Relaxed structures: InGaSb2

Films of InGaSb2 with (11-20) faces were cut to different thicknesses. Each has the bulk's composition, and bare surfaces. Indices refer to the conventional cell of the ordered crystal (R3m). On the cubic axes of the simpler crystal in which Ga and In aren't told apart, (11-20) is of the type {110}. The in-plane lattice was held at the bulk's, and all atoms relaxed.

The (11-20) surface of InGaSb2 (R3m), 4.5 Å film, relaxed in PBEsol:
8
Lattice="7.7519 0 0 -2.5737 7.2958 0 0 0 15.2333" pbc="T T F"
Sb 1.004 4.649 6.096
Sb 6.354 1.104 6.303
Ga -1.071 3.538 7.285
In 1.488 7.124 7.341
In 2.775 3.476 7.893
Ga -2.358 7.186 7.949
Sb 5.067 4.752 8.931
Sb 2.291 1.002 9.138

The (11-20) surface of InGaSb2 (R3m), 6.7 Å film, relaxed in PBEsol:
12
Lattice="7.7519 0 0 -2.5737 7.2958 0 0 0 17.4666" pbc="T T F"
Sb 1.221 4.463 6.148
Sb 6.608 0.96 6.331
In 1.506 7.149 6.889
Ga -1.077 3.518 7.02
Ga 7.497 0.178 8.733
Sb 2.297 1.001 8.733
In 2.301 3.838 8.733
Sb 5.039 4.753 8.733
Ga -1.077 3.518 10.447
In 1.506 7.149 10.577
Sb 6.608 0.96 11.136
Sb 1.221 4.463 11.319

The (11-20) surface of InGaSb2 (R3m), 8.9 Å film, relaxed in PBEsol:
16
Lattice="7.7519 0 0 -2.5737 7.2958 0 0 0 19.6999" pbc="T T F"
Sb 1.193 4.487 6.029
Sb 6.597 0.955 6.379
Ga -1.001 3.5 7.103
In 1.546 7.077 7.05
In 2.445 3.754 8.47
Ga 7.61 0.098 8.69
Sb 5.115 4.698 8.79
Sb 2.371 0.967 8.873
Sb 1.084 4.614 10.827
Sb 6.401 1.05 10.91
Ga 6.323 3.746 11.01
In 3.731 0.106 11.23
In 2.833 3.429 12.65
Ga -2.288 7.148 12.597
Sb 5.311 4.603 13.321
Sb 2.48 0.839 13.671

The (11-20) surface of InGaSb2 (R3m), 11.2 Å film, relaxed in PBEsol:
20
Lattice="7.7519 0 0 -2.5737 7.2958 0 0 0 21.9333" pbc="T T F"
Sb 1.244 4.426 6.089
Sb 6.645 0.94 6.397
In 1.586 7.056 6.957
Ga -0.988 3.485 7.117
In 2.44 3.75 8.586
Ga 7.621 0.094 8.729
Sb 2.375 0.951 8.709
Sb 5.12 4.696 8.794
In 3.797 0.09 10.967
Sb 6.466 1.015 10.967
Ga 6.365 3.711 10.967
Sb 1.134 4.58 10.967
Sb 5.12 4.696 13.14
Ga 7.621 0.094 13.204
Sb 2.375 0.951 13.224
In 2.44 3.75 13.348
Ga -0.988 3.485 14.817
In 1.586 7.056 14.976
Sb 6.645 0.94 15.536
Sb 1.244 4.426 15.844
